Relaxed structures: Ti4VC2N3

In Ti4VC2N3, one N atom in 12 (site 3 of 3) was replaced by O, S or As. All runs used one cell of 40 atoms, in which the atoms and the lattice relaxed.

O substituting for N (site 3 of 3) in Ti4VC2N3 (R3m), 1 in 12, relaxed in r2SCAN:
{"group": "R3m", "cell": {"a": 5.999, "c": 36.778}, "sites": [["C", "3a", 0, 0, 0.3011], ["C", "3a", 0, 0, 0.5007], ["C", "9b", 0.0012, 0.5006, 0.5007], ["C", "9b", 0.1672, 0.3344, 0.6313], ["N", "3a", 0, 0, 0.099], ["N", "3a", 0, 0, 0.7], ["N", "9b", 0.0014, 0.5007, 0.7003], ["N", "9b", 0.0015, 0.5007, 0.9009], ["N", "9b", 0.167, 0.3339, 0.4323], ["O", "3a", 0, 0, 0.9005], ["Ti", "3a", 0, 0, 0.2003], ["Ti", "3a", 0, 0, 0.4001], ["Ti", "3a", 0, 0, 0.8004], ["Ti", "3a", 0, 0, 0.997], ["Ti", "9b", 0.0013, 0.5007, 0.9988], ["Ti", "9b", 0.0054, 0.5027, 0.2], ["Ti", "9b", 0.1667, 0.3333, 0.1335], ["Ti", "9b", 0.1672, 0.3345, 0.7335], ["V", "3a", 0, 0, 0.6017], ["V", "9b", 0.1817, 0.3633, 0.9352]]}

O substituting for N (site 3 of 3) in Ti4VC2N3 (R3m), 1 in 12, relaxed in PBEsol:
{"group": "R3m", "cell": {"a": 5.958, "c": 36.495}, "sites": [["C", "3a", 0, 0, 0.3008], ["C", "3a", 0, 0, 0.5006], ["C", "9b", 0.0012, 0.5006, 0.5007], ["C", "9b", 0.1673, 0.3346, 0.6312], ["N", "3a", 0, 0, 0.0991], ["N", "3a", 0, 0, 0.6998], ["N", "9b", 0.001, 0.5005, 0.901], ["N", "9b", 0.0016, 0.5008, 0.7], ["N", "9b", 0.167, 0.3339, 0.4324], ["O", "3a", 0, 0, 0.901], ["Ti", "3a", 0, 0, 0.2006], ["Ti", "3a", 0, 0, 0.4001], ["Ti", "3a", 0, 0, 0.8002], ["Ti", "3a", 0, 0, 0.9974], ["Ti", "9b", 0.0012, 0.5006, 0.9989], ["Ti", "9b", 0.0056, 0.5028, 0.2002], ["Ti", "9b", 0.1667, 0.3334, 0.1333], ["Ti", "9b", 0.1672, 0.3344, 0.7334], ["V", "3a", 0, 0, 0.6012], ["V", "9b", 0.1805, 0.361, 0.935]]}

S substituting for N (site 3 of 3) in Ti4VC2N3 (R3m), 1 in 12, relaxed in r2SCAN:
{"group": "R3m", "cell": {"a": 6.048, "c": 37.083}, "sites": [["C", "3a", 0, 0, 0.3041], ["C", "3a", 0, 0, 0.4986], ["C", "9b", 0.0003, 0.5001, 0.4997], ["C", "9b", 0.0032, 0.5016, 0.2989], ["N", "3a", 0, 0, 0.0985], ["N", "3a", 0, 0, 0.7006], ["N", "9b", 0.0024, 0.5012, 0.7007], ["N", "9b", 0.0031, 0.5015, 0.9007], ["N", "9b", 0.1671, 0.3342, 0.4318], ["S", "3a", 0, 0, 0.9046], ["Ti", "3a", 0, 0, 0.1997], ["Ti", "3a", 0, 0, 0.4001], ["Ti", "3a", 0, 0, 0.7996], ["Ti", "3a", 0, 0, 0.9976], ["Ti", "9b", 0.0006, 0.5003, 0.9995], ["Ti", "9b", 0.0019, 0.5009, 0.7992], ["Ti", "9b", 0.0153, 0.5077, 0.1977], ["Ti", "9b", 0.1673, 0.3347, 0.7335], ["V", "3a", 0, 0, 0.6031], ["V", "9b", 0.1903, 0.3805, 0.9361]]}

S substituting for N (site 3 of 3) in Ti4VC2N3 (R3m), 1 in 12, relaxed in PBEsol:
{"group": "R3m", "cell": {"a": 6.006, "c": 36.773}, "sites": [["C", "3a", 0, 0, 0.5014], ["C", "3a", 0, 0, 0.6961], ["C", "9b", 0.1668, 0.3336, 0.8335], ["C", "9b", 0.1677, 0.3353, 0.0347], ["N", "3a", 0, 0, 0.2996], ["N", "3a", 0, 0, 0.9014], ["N", "9b", 0.0008, 0.5004, 0.9014], ["N", "9b", 0.1678, 0.3356, 0.4325], ["N", "9b", 0.168, 0.336, 0.6329], ["S", "3a", 0, 0, 0.0951], ["Ti", "3a", 0, 0, 0.0021], ["Ti", "3a", 0, 0, 0.2005], ["Ti", "3a", 0, 0, 0.5999], ["Ti", "3a", 0, 0, 0.8], ["Ti", "9b", 0.0012, 0.5006, 0.5999], ["Ti", "9b", 0.1669, 0.3337, 0.3337], ["Ti", "9b", 0.1676, 0.3351, 0.5342], ["Ti", "9b", 0.1743, 0.3486, 0.1354], ["V", "3a", 0, 0, 0.3976], ["V", "9b", 0.0452, 0.5226, 0.3972]]}

As substituting for N (site 3 of 3) in Ti4VC2N3 (R3m), 1 in 12, relaxed in r2SCAN:
{"group": "R3m", "cell": {"a": 6.072, "c": 37.1}, "sites": [["As", "3a", 0, 0, 0.9054], ["C", "3a", 0, 0, 0.3048], ["C", "3a", 0, 0, 0.4982], ["C", "9b", 0.0044, 0.5022, 0.2991], ["C", "9b", 0.1668, 0.3336, 0.8328], ["N", "3a", 0, 0, 0.0983], ["N", "3a", 0, 0, 0.7009], ["N", "9b", 0.0032, 0.5016, 0.7007], ["N", "9b", 0.004, 0.502, 0.9008], ["N", "9b", 0.167, 0.334, 0.4317], ["Ti", "3a", 0, 0, 0.1992], ["Ti", "3a", 0, 0, 0.4003], ["Ti", "3a", 0, 0, 0.7993], ["Ti", "3a", 0, 0, 0.9975], ["Ti", "9b", 0.0009, 0.5005, 0.9996], ["Ti", "9b", 0.0024, 0.5012, 0.799], ["Ti", "9b", 0.0159, 0.5079, 0.1976], ["Ti", "9b", 0.1673, 0.3347, 0.7334], ["V", "3a", 0, 0, 0.6036], ["V", "9b", 0.1924, 0.3849, 0.9363]]}

As substituting for N (site 3 of 3) in Ti4VC2N3 (R3m), 1 in 12, relaxed in PBEsol:
{"group": "R3m", "cell": {"a": 6.03, "c": 36.796}, "sites": [["As", "3a", 0, 0, 0.9054], ["C", "3a", 0, 0, 0.3047], ["C", "3a", 0, 0, 0.498], ["C", "9b", 0.0028, 0.5014, 0.2988], ["C", "9b", 0.1667, 0.3335, 0.8329], ["N", "3a", 0, 0, 0.0985], ["N", "3a", 0, 0, 0.7007], ["N", "9b", 0.0032, 0.5016, 0.9009], ["N", "9b", 0.0033, 0.5016, 0.7005], ["N", "9b", 0.167, 0.3341, 0.4318], ["Ti", "3a", 0, 0, 0.1996], ["Ti", "3a", 0, 0, 0.4002], ["Ti", "3a", 0, 0, 0.7991], ["Ti", "3a", 0, 0, 0.9978], ["Ti", "9b", 0.0004, 0.5002, 0.9998], ["Ti", "9b", 0.0025, 0.5012, 0.7988], ["Ti", "9b", 0.0167, 0.5083, 0.1976], ["Ti", "9b", 0.1673, 0.3347, 0.7334], ["V", "3a", 0, 0, 0.6029], ["V", "9b", 0.1917, 0.3834, 0.9365]]}
